Relaxed structures: Cu2InAlS4

In Cu2InAlS4, a fraction x of the S atoms was replaced by Se. Every composition used one cell of 8 atoms with 4 of these sites, and the atoms and the lattice relaxed.

Cu2InAlS4 (I-4), relaxed in HSE06 (our DFT code):
{"group": "I-4", "cell": {"a": 5.446, "c": 10.829}, "sites": [["Al", "2c", 0, 0.5, 0.25], ["Cu", "2a", 0, 0, 0], ["Cu", "2d", 0, 0.5, 0.75], ["In", "2b", 0, 0, 0.5], ["S", "8g", 0.2325, 0.2456, 0.1323]]}

Cu2InAlS4 (I-4), relaxed in r2SCAN (our DFT code):
{"group": "I-4", "cell": {"a": 5.406, "c": 10.808}, "sites": [["Al", "2c", 0, 0.5, 0.25], ["Cu", "2a", 0, 0, 0], ["Cu", "2d", 0, 0.5, 0.75], ["In", "2b", 0, 0, 0.5], ["S", "8g", 0.2319, 0.2398, 0.1326]]}

Cu2InAlS4 (I-4), relaxed in r2SCAN+D3(BJ)-ATM (our DFT code):
{"group": "I-4", "cell": {"a": 5.385, "c": 10.769}, "sites": [["Al", "2c", 0, 0.5, 0.25], ["Cu", "2a", 0, 0, 0], ["Cu", "2d", 0, 0.5, 0.75], ["In", "2b", 0, 0, 0.5], ["S", "8g", 0.2319, 0.2393, 0.1326]]}

Cu2InAlS4 (I-4), relaxed in HISS (our DFT code):
{"group": "I-4", "cell": {"a": 5.428, "c": 10.784}, "sites": [["Al", "2c", 0, 0.5, 0.25], ["Cu", "2a", 0, 0, 0], ["Cu", "2d", 0, 0.5, 0.75], ["In", "2b", 0, 0, 0.5], ["S", "8g", 0.2331, 0.2479, 0.132]]}

Cu2InAlS4 (I-4), relaxed in LDA (CP2K):
{"group": "I-4", "cell": {"a": 5.325, "c": 10.657}, "sites": [["Al", "2c", 0, 0.5, 0.25], ["Cu", "2a", 0, 0, 0], ["Cu", "2d", 0, 0.5, 0.75], ["In", "2b", 0, 0, 0.5], ["S", "8g", 0.2322, 0.2343, 0.1327]]}

Cu2InAlSeS3 (P1), relaxed in r2SCAN+D3(BJ)-ATM (our DFT code):
8
Lattice="-2.7356 2.7148 5.4555 2.7122 -2.7266 5.4497 2.7453 2.7363 -5.4614" pbc="T T T"
S 4.173 1.275 -1.46
S 1.286 1.319 1.439
Cu 2.669 -0.085 2.65
Al 0.054 2.754 2.697
Se -1.458 1.455 4.012
Cu 2.645 -2.647 5.536
In 0.032 -0.037 5.469
S 1.465 1.406 6.89

Cu2InAlSe2S2 (P1), relaxed in r2SCAN+D3(BJ)-ATM (our DFT code):
8
Lattice="-2.782 2.7662 5.5284 2.7439 -2.7626 5.5075 2.7816 2.7621 -5.5266" pbc="T T T"
S 4.208 1.308 -1.478
Cu 5.376 0.016 -0.018
Se 1.299 1.308 1.453
Cu 2.789 -0.148 2.752
Al 0.015 2.852 2.759
Se -1.474 1.499 4.066
In 0.052 0.017 5.518
S 1.472 1.448 6.975

Cu2InAlSe2S2 (P1), relaxed in HISS (our DFT code):
8
Lattice="-2.8058 2.7837 5.5305 2.763 -2.7884 5.5116 2.8052 2.7879 -5.5329" pbc="T T T"
S 4.193 1.324 -1.473
Cu 5.436 0.012 -0.02
Se 1.314 1.362 1.449
Cu 2.804 -0.14 2.752
Al 0.01 2.872 2.758
Se -1.442 1.501 4.073
In 0.046 0.009 5.52
S 1.474 1.405 6.968

Cu2InAlSe2S2 (P1), relaxed in LDA (CP2K):
8
Lattice="-2.7524 2.74 5.4795 2.7182 -2.7336 5.4592 2.7524 2.7337 -5.4763" pbc="T T T"
Cu 5.326 0.015 -0.016
Se 1.287 1.272 1.441
Cu 2.758 -0.143 2.727
Al 0.015 2.825 2.736
S 1.439 -1.44 4.014
Se -1.484 1.48 4.029
In 0.058 0.018 5.469
S 1.456 1.462 6.915

Cu2InAlSe3S (P1), relaxed in r2SCAN+D3(BJ)-ATM (our DFT code):
8
Lattice="-2.8113 2.7928 5.5874 2.7929 -2.8162 5.59 2.8042 2.8091 -5.5992" pbc="T T T"
S 4.243 1.307 -1.487
Se 1.322 1.305 1.472
Al 0.048 2.826 2.815
Cu 2.736 -0.107 2.861
Se -1.471 1.487 4.114
Cu 2.728 -2.73 5.505
In 0.033 -0.038 5.574
Se 1.503 1.478 7.059

Cu2InAlSe3S (P1), relaxed in HISS (our DFT code):
8
Lattice="-2.8332 2.8067 5.5895 2.8159 -2.8352 5.5951 2.828 2.8301 -5.6036" pbc="T T T"
S 4.231 1.324 -1.48
Se 1.337 1.357 1.467
Al 0.048 2.845 2.817
Cu 2.762 -0.099 2.854
Se -1.435 1.487 4.12
Cu 2.756 -2.758 5.514
In 0.03 -0.041 5.581
Se 1.511 1.441 7.057

Cu2InAlSe3S (P1), relaxed in LDA (CP2K):
8
Lattice="-2.7844 2.7705 5.5448 2.766 -2.7894 5.545 2.7761 2.7811 -5.5542" pbc="T T T"
S 4.229 1.295 -1.475
Se 1.307 1.271 1.461
Cu 2.708 -0.099 2.836
Al 0.048 2.803 2.795
Se -1.482 1.473 4.082
Cu 2.7 -2.709 5.463
In 0.036 -0.038 5.528
Se 1.484 1.491 7.006

Cu2InAlSe4 (I-4), relaxed in r2SCAN+D3(BJ)-ATM (our DFT code):
{"group": "I-4", "cell": {"a": 5.673, "c": 11.318}, "sites": [["Al", "2c", 0, 0.5, 0.25], ["Cu", "2a", 0, 0, 0], ["Cu", "2d", 0, 0.5, 0.75], ["In", "2b", 0, 0, 0.5], ["Se", "8g", 0.2337, 0.2364, 0.1319]]}

Cu2InAlSe4 (I-4), relaxed in LDA (CP2K):
{"group": "I-4", "cell": {"a": 5.624, "c": 11.236}, "sites": [["Al", "2c", 0, 0.5, 0.25], ["Cu", "2a", 0, 0, 0], ["Cu", "2d", 0, 0.5, 0.75], ["In", "2b", 0, 0, 0.5], ["Se", "8g", 0.2322, 0.7659, 0.8681]]}
